Crystal record: NbSi3C2Ge2 (Amm2)

NbSi3C2Ge2 was built from SnSi3C2Ge2 (Amm2; itself made from SiC by substitution) by replacing Sn by Nb.

VASP relaxed the cell in PBEsol, with PBE PAW potentials (C, Si, Ge_d, Nb_sv), a 520 eV cutoff, Gaussian smearing of 0.1 eV. A copy was also relaxed with the machine-learned potential PET-OMat-S.

Computing times, on virtual CPUs of a shared server
Method | k-points | One run
PBEsol (VASP) | 9×6×6 | 3.7 min on 1 CPU
PET-OMat-S | n/a | under 1 s on 1 CPU
One run is the wall time to compute the 8-atom cell from scratch, at fixed geometry with those k-points, plus any analysis of its bands, orbitals and charges, which differs between methods.

A machine-learned potential finds that this structure, once disturbed, distorts and gains at least 103 meV per atom. The density of states is a broadened average over interpolated bands, and can be 20% or more from the value at the Fermi level itself. The formation energy's elemental references include diamond-cubic C.

The crystal is orthorhombic, Amm2 (No. 38), with a = 3.675 Å, b = 6.126 Å, c = 11.091 Å. Its sites are C 2b (1/2, 0, 0.4997), 2b (1/2, 0, 0.0008); Si 4e (1/2, 0.254, 0.0960), 2a (0, 0, 0.9236); Ge 4d (0, 0.258, 0.2341); Nb 2a (0, 0, 0.4157).

At 0 K, PET-OMat-S finds it unstable, with imaginary vibration at the zone centre (down to 162i cm⁻¹). In PBEsol it is unstable against its elements.

Property | Method and value
Formation energy (eV/atom) | PBEsol gives 0.283, PET-OMat-S gives 0.310
Volume per atom (Å³) | PBEsol gives 15.61, PET-OMat-S gives 15.98
Density of states at E_F (states/eV per atom) | PBEsol gives 0.34

It has no band gap in PBEsol. The tight-binding model GFN1-xTB disagrees on the density of states at E_F, giving 1.01 states/eV per atom.